Tetragonal Y5RhPd4 from first principles

The starting structure is a calculated one from the Alexandria database (agm003640368).

Our DFT code relaxed the cell in r2SCAN, with our DFT code's soft PAW datasets, plane waves to 500 eV, Gaussian smearing of 0.1 eV. That geometry also served for the hybrid HSE06 (our DFT code). A copy was also relaxed with PBEsol (our DFT code) and the machine-learned potential PET-OMat-S.

Computing times, on virtual CPUs of a shared AMD EPYC server
Method | k-points | One run
r2SCAN (our DFT code) | 9×9×2 | 46 s on 1 CPU
r2SCAN (VASP) | 9×9×2 | not given
PBEsol (our DFT code) | 9×9×2 | 32 s on 1 CPU
MS-B86bl (VASP) | 9×9×2 | not given
r2SCAN (our DFT code, second run) | 9×9×2 | 31 s on 1 CPU
HSE06 (our DFT code) | 9×9×2 | 41 s on 6 CPUs
PET-OMat-S | n/a | under 1 s on 1 CPU
One run is the wall time to compute the 10-atom cell from scratch, at fixed geometry with those k-points, plus any analysis of its bands, orbitals and charges, which differs between methods.

HSE06 tends to make a metal's bands too wide and its moments too large, so a GGA is often nearer to measurement. The density of states is a broadened average over interpolated bands, and can be 20% or more from the value at the Fermi level itself.

Property | r2SCAN | HSE06 | PBEsol | PET-OMat-S
Formation energy (eV/atom) | −0.910 | n/a | −0.852 | −0.879
Volume per atom (Å³) | 21.11 | n/a | 20.48 | 21.43
Bulk modulus (GPa) | n/a | n/a | 104 | 91
Density of states at E_F (states/eV per atom) | 0.56 | 0.47 | 0.60 | n/a
Highest phonon at Γ (cm⁻¹) | n/a | n/a | 195 | 190

It has no band gap in r2SCAN. It has none in HSE06 either.

At 0 K, PBEsol finds no imaginary vibration at the zone centre.

data_Y5RhPd4
_symmetry_space_group_name_H-M 'P4/mmm'
_symmetry_Int_Tables_number 123
_cell_length_a 3.486
_cell_length_b 3.486
_cell_length_c 17.374
_cell_angle_alpha 90
_cell_angle_beta 90
_cell_angle_gamma 90
loop_
_atom_site_label
_atom_site_fract_x
_atom_site_fract_y
_atom_site_fract_z
Y1 0 0 0
Y2 0 0 0.2021
Y3 0 0 0.4034
Rh1 0.5 0.5 0.5
Pd1 0.5 0.5 0.1012
Pd2 0.5 0.5 0.3025